Relaxed structures: Ca3LaNi8

One point defect at a time was put into Ca3LaNi8: Ca vacancy (next to 1 Ca, 3 La and 12 Ni); Ni vacancy (site 1 of 4). The perfect cell has 36 atoms. Its lattice was held, and the atoms relaxed.

Ca3LaNi8 (R3m), relaxed in r2SCAN+rVV10:
{"group": "R3m", "cell": {"a": 5.039, "c": 24.703}, "sites": [["Ca", "3a", 0, 0, 0.123], ["Ca", "3a", 0, 0, 0.4946], ["Ca", "3a", 0, 0, 0.9997], ["La", "3a", 0, 0, 0.6213], ["Ni", "3a", 0, 0, 0.3103], ["Ni", "3a", 0, 0, 0.8091], ["Ni", "9b", 0.0005, 0.5003, 0.0601], ["Ni", "9b", 0.0012, 0.5006, 0.559]]}

A neutral Ca vacancy (next to 1 Ca, 3 La and 12 Ni) in Ca3LaNi8 (R3m), 36-atom cell, relaxed in r2SCAN:
35
Lattice="7.5942 -4.3845 0 -7.5942 -4.3845 0 0 2.923 -8.2727" pbc="T T T"
Ca 0.003 -5.844 -8.153
Ca -2.535 -1.46 -8.153
Ni 2.531 -4.56 -7.676
Ni -2.373 -4.297 -7.691
Ni -0.158 0.088 -7.691
La 0.459 -2.658 -7.362
La 4.604 -2.658 -7.362
La 2.531 0.943 -7.374
Ni 1.28 -5.152 -5.59
Ni -1.232 -5.091 -5.615
Ni -2.485 -2.905 -5.616
Ni -3.811 -0.768 -5.59
Ni -1.3 -0.707 -5.615
Ni -0.047 1.48 -5.616
Ni 2.531 -2.983 -5.477
Ni 1.251 -0.717 -5.525
Ni 3.811 -0.717 -5.525
Ca 0.019 -2.959 -4.081
Ca 5.044 -2.959 -4.081
Ca -5.063 -2.848 -4.09
Ni -0.002 -5.846 -3.541
Ni -2.53 -1.461 -3.541
Ni 2.531 -1.465 -3.502
Ca -2.532 -4.383 -3.035
Ca 0 0.002 -3.035
Ca 2.531 -4.383 -2.612
Ni 1.275 -6.658 -1.502
Ni -1.223 -6.556 -1.497
Ni -5.063 -4.419 -1.501
Ni -0.073 -4.338 -1.502
Ni 5.136 -4.338 -1.502
Ni -3.806 -2.274 -1.502
Ni -1.308 -2.171 -1.497
Ni 1.183 -2.159 -1.504
Ni 3.88 -2.159 -1.504

A neutral Ca vacancy (next to 1 Ca, 3 La and 12 Ni) in Ca3LaNi8 (R3m), 36-atom cell, relaxed in PBEsol:
35
Lattice="7.5359 -4.3509 0 -7.5359 -4.3509 0 0 2.9006 -8.2088" pbc="T T T"
Ca 0.003 -5.8 -8.097
Ca -2.515 -1.449 -8.097
Ni 2.512 -4.514 -7.618
Ni -2.366 -4.27 -7.633
Ni -0.146 0.081 -7.633
La 0.433 -2.652 -7.291
La 4.591 -2.652 -7.291
La 2.512 0.962 -7.301
Ni -1.222 -5.051 -5.575
Ni 1.27 -5.114 -5.55
Ni -2.466 -2.883 -5.576
Ni -3.782 -0.763 -5.55
Ni -1.29 -0.7 -5.575
Ni -0.046 1.468 -5.576
Ni 1.241 -0.712 -5.493
Ni 3.783 -0.712 -5.493
Ni 2.512 -2.955 -5.447
Ca -5.024 -2.834 -4.051
Ca 0.019 -2.933 -4.044
Ca 5.004 -2.933 -4.044
Ni -0.001 -5.8 -3.516
Ni 2.512 -1.453 -3.479
Ni -2.511 -1.45 -3.516
Ca -2.511 -4.349 -3.012
Ca -0.001 0.002 -3.012
Ca 2.512 -4.35 -2.605
Ni 1.262 -6.599 -1.486
Ni -1.216 -6.506 -1.485
Ni -5.024 -4.385 -1.487
Ni -0.066 -4.311 -1.486
Ni 5.09 -4.311 -1.486
Ni -3.774 -2.248 -1.486
Ni -1.296 -2.156 -1.485
Ni 1.183 -2.144 -1.487
Ni 3.841 -2.144 -1.487

A neutral Ca vacancy (next to 1 Ca, 3 La and 12 Ni) in Ca3LaNi8 (R3m), 36-atom cell, relaxed in r2SCAN+rVV10:
35
Lattice="7.5587 -4.364 0 -7.5587 -4.364 0 0 2.9093 -8.2343" pbc="T T T"
Ca 0.003 -5.817 -8.117
Ca -2.523 -1.453 -8.117
Ni -2.363 -4.277 -7.656
Ni -0.157 0.087 -7.656
Ni 2.52 -4.538 -7.641
La 0.451 -2.65 -7.323
La 4.588 -2.65 -7.323
La 2.52 0.947 -7.335
Ni -1.225 -5.066 -5.589
Ni 1.275 -5.13 -5.563
Ni -2.472 -2.891 -5.591
Ni -3.794 -0.766 -5.563
Ni -1.295 -0.702 -5.589
Ni -0.048 1.473 -5.591
Ni 2.52 -2.969 -5.452
Ni 1.245 -0.714 -5.501
Ni 3.794 -0.714 -5.501
Ca 0.018 -2.944 -4.06
Ca 5.021 -2.944 -4.06
Ca -5.039 -2.839 -4.069
Ni -0.001 -5.818 -3.525
Ni -2.519 -1.454 -3.525
Ni 2.52 -1.458 -3.487
Ca -2.519 -4.362 -3.021
Ca -0.001 0.002 -3.021
Ca 2.52 -4.363 -2.609
Ni 1.269 -6.623 -1.495
Ni -1.219 -6.526 -1.491
Ni -5.039 -4.397 -1.495
Ni -0.069 -4.319 -1.495
Ni 5.108 -4.319 -1.495
Ni -3.789 -2.259 -1.495
Ni -1.301 -2.162 -1.491
Ni 1.181 -2.151 -1.496
Ni 3.859 -2.151 -1.496

A neutral Ni vacancy (site 1 of 4) in Ca3LaNi8 (R3m), 36-atom cell, relaxed in r2SCAN:
35
Lattice="7.5942 -4.3845 0 -7.5942 -4.3845 0 0 2.923 -8.2727" pbc="T T T"
Ca 0 -5.818 -8.251
Ni -2.531 -4.385 -7.697
Ni 2.531 -4.385 -7.697
La 0 -2.812 -7.174
La -5.141 -2.976 -7.136
La 5.141 -2.976 -7.136
Ni -1.255 -5.115 -5.632
Ni 1.255 -5.115 -5.632
Ni -2.543 -2.911 -5.635
Ni 2.543 -2.911 -5.635
Ni -3.793 -0.745 -5.624
Ni 3.793 -0.745 -5.624
Ni -1.271 -0.727 -5.511
Ni 1.271 -0.727 -5.511
Ni 0 1.465 -5.496
Ca -5.057 -2.92 -3.981
Ca 0 -2.931 -4.05
Ca 5.057 -2.92 -3.981
Ni 0 -5.835 -3.532
Ni -2.541 -1.467 -3.531
Ni 2.541 -1.467 -3.531
Ca -2.538 -4.388 -3.075
Ca 2.538 -4.388 -3.075
Ca 0 0.006 -2.998
Ni 0 -4.367 -1.572
Ni -1.257 -2.205 -1.562
Ni 1.257 -2.205 -1.562
Ni -1.266 -6.563 -1.466
Ni 1.266 -6.563 -1.466
Ni -5.071 -4.396 -1.465
Ni 5.071 -4.396 -1.465
Ni -3.787 -2.196 -1.474
Ni 3.787 -2.196 -1.474
Ca -2.57 -4.399 -0.015
Ca 2.57 -4.399 -0.015

A neutral Ni vacancy (site 1 of 4) in Ca3LaNi8 (R3m), 36-atom cell, relaxed in PBEsol:
35
Lattice="7.5359 -4.3509 0 -7.5359 -4.3509 0 0 2.9006 -8.2088" pbc="T T T"
Ca 0 -5.787 -8.187
Ni -2.512 -4.351 -7.635
Ni 2.512 -4.351 -7.635
La -5.088 -2.943 -7.084
La 5.088 -2.943 -7.084
La 0 -2.811 -7.115
Ni -1.246 -5.077 -5.589
Ni 1.246 -5.077 -5.589
Ni -2.521 -2.889 -5.592
Ni 2.521 -2.889 -5.592
Ni -3.763 -0.737 -5.583
Ni 3.763 -0.737 -5.583
Ni -1.257 -0.721 -5.486
Ni 1.257 -0.721 -5.486
Ni 0 1.45 -5.473
Ca -5.019 -2.898 -3.956
Ca 0 -2.907 -4.014
Ca 5.019 -2.898 -3.956
Ni 0 -5.792 -3.507
Ni -2.521 -1.455 -3.507
Ni 2.521 -1.455 -3.507
Ca -2.518 -4.354 -3.046
Ca 2.518 -4.354 -3.046
Ca 0 0.006 -2.981
Ni -1.254 -6.514 -1.452
Ni 1.254 -6.514 -1.452
Ni -5.03 -4.362 -1.451
Ni 5.03 -4.362 -1.451
Ni 0 -4.335 -1.547
Ni -3.759 -2.177 -1.459
Ni -1.247 -2.187 -1.538
Ni 1.247 -2.187 -1.538
Ni 3.759 -2.177 -1.459
Ca -2.535 -4.358 -0.008
Ca 2.535 -4.358 -0.008

A neutral Ni vacancy (site 1 of 4) in Ca3LaNi8 (R3m), 36-atom cell, relaxed in r2SCAN+rVV10:
35
Lattice="7.5587 -4.364 0 -7.5587 -4.364 0 0 2.9093 -8.2343" pbc="T T T"
Ca 0 -5.789 -8.21
Ni -2.519 -4.364 -7.661
Ni 2.519 -4.364 -7.661
La -5.123 -2.965 -7.108
La 5.123 -2.965 -7.108
La 0 -2.794 -7.142
Ni -1.25 -5.089 -5.604
Ni 1.25 -5.089 -5.604
Ni -2.531 -2.899 -5.607
Ni 2.531 -2.899 -5.607
Ni -3.776 -0.742 -5.597
Ni 3.776 -0.742 -5.597
Ni -1.263 -0.724 -5.49
Ni 1.263 -0.724 -5.49
Ni 0 1.457 -5.476
Ca -5.033 -2.906 -3.968
Ca 0 -2.918 -4.031
Ca 5.033 -2.906 -3.968
Ni 0 -5.807 -3.515
Ni -2.529 -1.461 -3.515
Ni 2.529 -1.461 -3.515
Ca -2.526 -4.367 -3.058
Ca 2.526 -4.367 -3.058
Ca 0 0.007 -2.984
Ni 0 -4.345 -1.558
Ni -1.261 -6.532 -1.461
Ni 1.261 -6.532 -1.461
Ni -5.047 -4.374 -1.46
Ni 5.047 -4.374 -1.46
Ni -3.77 -2.186 -1.468
Ni -1.249 -2.196 -1.548
Ni 1.249 -2.196 -1.548
Ni 3.77 -2.186 -1.468
Ca -2.558 -4.379 -0.01
Ca 2.558 -4.379 -0.01
